Relaxed structures: Ni3As

In Ni3As, every As atom was replaced by Al, P or Sb. Each began in the structure of Ni3As, and the atoms and the lattice relaxed within its symmetry.

Ni3As (P63/mmc), unstable to distortion according to a learned potential, relaxed in PBEsol (VASP):
{"group": "P6_3/mmc", "cell": {"a": 5.032, "c": 4.054}, "sites": [["As", "2d", "1/3", "2/3", 0.75], ["Ni", "6h", 0.167, 0.334, 0.25]]}

Ni3P (P63/mmc), unstable to distortion according to a learned potential, relaxed in PBEsol (VASP):
{"group": "P6_3/mmc", "cell": {"a": 4.939, "c": 3.892}, "sites": [["Ni", "6h", 0.1705, 0.341, 0.25], ["P", "2d", "1/3", "2/3", 0.75]]}

Ni3Sb (P63/mmc), relaxed in PBEsol (VASP):
{"group": "P6_3/mmc", "cell": {"a": 5.223, "c": 4.214}, "sites": [["Ni", "6h", 0.1622, 0.3243, 0.25], ["Sb", "2d", "1/3", "2/3", 0.75]]}

Ni3P (P63/mmc), held on the lattice of Ni3As, relaxed in PBEsol (VASP):
{"group": "P6_3/mmc", "cell": {"a": 5.032, "c": 4.054}, "sites": [["Ni", "6h", 0.1702, 0.3405, 0.25], ["P", "2d", "1/3", "2/3", 0.75]]}
